Relaxed structures: LaRhSn2

In LaRhSn2, one Rh atom in 8 was replaced by Co, Pd or Ag. All runs used one cell of 32 atoms, in which the atoms and the lattice relaxed.

LaRhSn2 (R-3m), relaxed in r2SCAN:
{"group": "R-3m", "cell": {"a": 4.496, "c": 16.847}, "sites": [["La", "3a", 0, 0, 0], ["Rh", "3b", 0, 0, 0.5], ["Sn", "6c", 0, 0, 0.217]]}

LaRhSn2 (R-3m), relaxed in PBEsol:
{"group": "R-3m", "cell": {"a": 4.479, "c": 16.364}, "sites": [["La", "3a", 0, 0, 0], ["Rh", "3b", 0, 0, 0.5], ["Sn", "6c", 0, 0, 0.2184]]}

LaRhSn2 (R-3m), relaxed in r2SCAN+rVV10:
{"group": "R-3m", "cell": {"a": 4.484, "c": 16.699}, "sites": [["La", "3a", 0, 0, 0], ["Rh", "3b", 0, 0, 0.5], ["Sn", "6c", 0, 0, 0.2173]]}

Co substituting for Rh in LaRhSn2 (R-3m), 1 in 8, relaxed in r2SCAN:
{"group": "R-3m", "cell": {"a": 8.959, "c": 33.794}, "sites": [["Co", "3a", 0, 0, 0], ["La", "6c", 0, 0, 0.2509], ["La", "18h", 0.001, 0.5005, 0.2498], ["Rh", "3b", 0, 0, 0.5], ["Rh", "9d", 0, 0.5, 0.5], ["Rh", "9e", 0, 0.5, 0], ["Sn", "6c", 0, 0, 0.1414], ["Sn", "6c", 0, 0, 0.3583], ["Sn", "18h", 0.0007, 0.5004, 0.8586], ["Sn", "18h", 0.0065, 0.5033, 0.6419]]}

Co substituting for Rh in LaRhSn2 (R-3m), 1 in 8, relaxed in PBEsol:
{"group": "R-3m", "cell": {"a": 8.927, "c": 32.829}, "sites": [["Co", "3a", 0, 0, 0], ["La", "6c", 0, 0, 0.2509], ["La", "18h", 0.0011, 0.5006, 0.2497], ["Rh", "3b", 0, 0, 0.5], ["Rh", "9d", 0, 0.5, 0.5], ["Rh", "9e", 0, 0.5, 0], ["Sn", "6c", 0, 0, 0.1408], ["Sn", "6c", 0, 0, 0.3589], ["Sn", "18h", 0.0008, 0.5004, 0.8592], ["Sn", "18h", 0.0064, 0.5032, 0.6412]]}

Co substituting for Rh in LaRhSn2 (R-3m), 1 in 8, relaxed in r2SCAN+rVV10:
{"group": "R-3m", "cell": {"a": 8.934, "c": 33.511}, "sites": [["Co", "3b", 0, 0, 0.5], ["La", "6c", 0, 0, 0.2491], ["La", "18h", 0.0011, 0.5005, 0.7498], ["Rh", "3a", 0, 0, 0], ["Rh", "9d", 0, 0.5, 0.5], ["Rh", "9e", 0, 0.5, 0], ["Sn", "6c", 0, 0, 0.1416], ["Sn", "6c", 0, 0, 0.3587], ["Sn", "18h", 0.0008, 0.5004, 0.3587], ["Sn", "18h", 0.0066, 0.5033, 0.1417]]}

Pd substituting for Rh in LaRhSn2 (R-3m), 1 in 8, relaxed in r2SCAN:
{"group": "R-3m", "cell": {"a": 9.001, "c": 33.759}, "sites": [["La", "6c", 0, 0, 0.2491], ["La", "18h", 0.0012, 0.5006, 0.2497], ["Pd", "3a", 0, 0, 0], ["Rh", "3b", 0, 0, 0.5], ["Rh", "9d", 0, 0.5, 0.5], ["Rh", "9e", 0, 0.5, 0], ["Sn", "6c", 0, 0, 0.1411], ["Sn", "6c", 0, 0, 0.3584], ["Sn", "18h", 0, 0.5, 0.1416], ["Sn", "18h", 0.0032, 0.5016, 0.3589]]}

Pd substituting for Rh in LaRhSn2 (R-3m), 1 in 8, relaxed in PBEsol:
{"group": "R-3m", "cell": {"a": 8.965, "c": 32.804}, "sites": [["La", "6c", 0, 0, 0.2508], ["La", "18h", 0.0013, 0.5007, 0.7498], ["Pd", "3b", 0, 0, 0.5], ["Rh", "3a", 0, 0, 0], ["Rh", "9d", 0, 0.5, 0.5], ["Rh", "9e", 0, 0.5, 0], ["Sn", "6c", 0, 0, 0.141], ["Sn", "6c", 0, 0, 0.3596], ["Sn", "18h", 0, 0.5, 0.359], ["Sn", "18h", 0.0029, 0.5015, 0.8596]]}

Pd substituting for Rh in LaRhSn2 (R-3m), 1 in 8, relaxed in r2SCAN+rVV10:
{"group": "R-3m", "cell": {"a": 8.974, "c": 33.462}, "sites": [["La", "6c", 0, 0, 0.2508], ["La", "18h", 0.0013, 0.5006, 0.7498], ["Pd", "3b", 0, 0, 0.5], ["Rh", "3a", 0, 0, 0], ["Rh", "9d", 0, 0.5, 0.5], ["Rh", "9e", 0, 0.5, 0], ["Sn", "6c", 0, 0, 0.1415], ["Sn", "6c", 0, 0, 0.3591], ["Sn", "18h", 0, 0.5, 0.3585], ["Sn", "18h", 0.003, 0.5015, 0.8591]]}

Ag substituting for Rh in LaRhSn2 (R-3m), 1 in 8, relaxed in r2SCAN:
{"group": "R-3m", "cell": {"a": 9.023, "c": 33.785}, "sites": [["Ag", "3a", 0, 0, 0], ["La", "6c", 0, 0, 0.2472], ["La", "18h", 0.0015, 0.5007, 0.2496], ["Rh", "3b", 0, 0, 0.5], ["Rh", "9d", 0, 0.5, 0.5], ["Rh", "9e", 0, 0.5, 0], ["Sn", "6c", 0, 0, 0.1408], ["Sn", "6c", 0, 0, 0.3588], ["Sn", "18h", 0.0007, 0.5003, 0.1418], ["Sn", "18h", 0.01, 0.505, 0.3595]]}

Ag substituting for Rh in LaRhSn2 (R-3m), 1 in 8, relaxed in PBEsol:
{"group": "R-3m", "cell": {"a": 8.983, "c": 32.865}, "sites": [["Ag", "3b", 0, 0, 0.5], ["La", "6c", 0, 0, 0.2526], ["La", "18h", 0.0014, 0.5007, 0.7497], ["Rh", "3a", 0, 0, 0], ["Rh", "9d", 0, 0.5, 0.5], ["Rh", "9e", 0, 0.5, 0], ["Sn", "6c", 0, 0, 0.1406], ["Sn", "6c", 0, 0, 0.3598], ["Sn", "18h", 0.0006, 0.5003, 0.6411], ["Sn", "18h", 0.0094, 0.5047, 0.8602]]}

Ag substituting for Rh in LaRhSn2 (R-3m), 1 in 8, relaxed in r2SCAN+rVV10:
{"group": "R-3m", "cell": {"a": 8.995, "c": 33.502}, "sites": [["Ag", "3b", 0, 0, 0.5], ["La", "6c", 0, 0, 0.2526], ["La", "18h", 0.0014, 0.5007, 0.7497], ["Rh", "3a", 0, 0, 0], ["Rh", "9d", 0, 0.5, 0.5], ["Rh", "9e", 0, 0.5, 0], ["Sn", "6c", 0, 0, 0.1411], ["Sn", "6c", 0, 0, 0.3593], ["Sn", "18h", 0.0006, 0.5003, 0.6416], ["Sn", "18h", 0.0097, 0.5048, 0.8597]]}
